Relaxed structures: TaPt4S10

Biaxial strain was applied to TaPt4S10 in the (100) plane. Positive strain is tensile. Indices refer to the conventional cell of the ordered crystal (C2/m). The atoms and the rest of the lattice relaxed, so that the only stress is the imposed one.

TaPt4S10 (C2/m), -1% biaxial strain in the (100) plane, relaxed in PBE+D3(BJ) (VASP):
{"group": "C2/m", "cell": {"a": 21.049, "b": 3.505, "c": 7.843, "beta": 110.94}, "sites": [["Pt", "4i", 0.1025, 0.5, 0.8216], ["Pt", "4i", 0.2008, 0, 0.608], ["S", "4i", 0.0183, 0, 0.7128], ["S", "4i", 0.0883, 0.5, 0.1174], ["S", "4i", 0.1189, 0.5, 0.5374], ["S", "4i", 0.1854, 0, 0.8982], ["S", "4i", 0.2176, 0, 0.3215], ["Ta", "2a", 0, 0, 0]]}

TaPt4S10 (C2/m), -2% biaxial strain in the (100) plane, relaxed in PBE+D3(BJ) (VASP):
{"group": "C2/m", "cell": {"a": 21.26, "b": 3.469, "c": 7.764, "beta": 110.96}, "sites": [["Pt", "4i", 0.1033, 0.5, 0.8245], ["Pt", "4i", 0.2012, 0, 0.6094], ["S", "4i", 0.0194, 0, 0.7122], ["S", "4i", 0.0881, 0.5, 0.1215], ["S", "4i", 0.1195, 0.5, 0.5376], ["S", "4i", 0.186, 0, 0.9026], ["S", "4i", 0.2173, 0, 0.3195], ["Ta", "2a", 0, 0, 0]]}

TaPt4S10 (C2/m), -3% biaxial strain in the (100) plane, relaxed in PBE+D3(BJ) (VASP):
{"group": "C2/m", "cell": {"a": 21.477, "b": 3.434, "c": 7.686, "beta": 110.93}, "sites": [["Pt", "4i", 0.1042, 0.5, 0.828], ["Pt", "4i", 0.2017, 0, 0.6111], ["S", "4i", 0.0207, 0, 0.712], ["S", "4i", 0.0877, 0.5, 0.1257], ["S", "4i", 0.1202, 0.5, 0.5385], ["S", "4i", 0.1867, 0, 0.9074], ["S", "4i", 0.217, 0, 0.3176], ["Ta", "2a", 0, 0, 0]]}

TaPt4S10 (C2/m), -3% biaxial strain in the (100) plane, other dimensions held, relaxed in PBE+D3(BJ) (VASP):
{"group": "C2/m", "cell": {"a": 20.769, "b": 3.434, "c": 7.685, "beta": 110.27}, "sites": [["Pt", "4i", 0.1019, 0.5, 0.8289], ["Pt", "4i", 0.2008, 0, 0.61], ["S", "4i", 0.0171, 0, 0.7072], ["S", "4i", 0.0892, 0.5, 0.1304], ["S", "4i", 0.1172, 0.5, 0.5367], ["S", "4i", 0.1867, 0, 0.9072], ["S", "4i", 0.2161, 0, 0.317], ["Ta", "2a", 0, 0, 0]]}
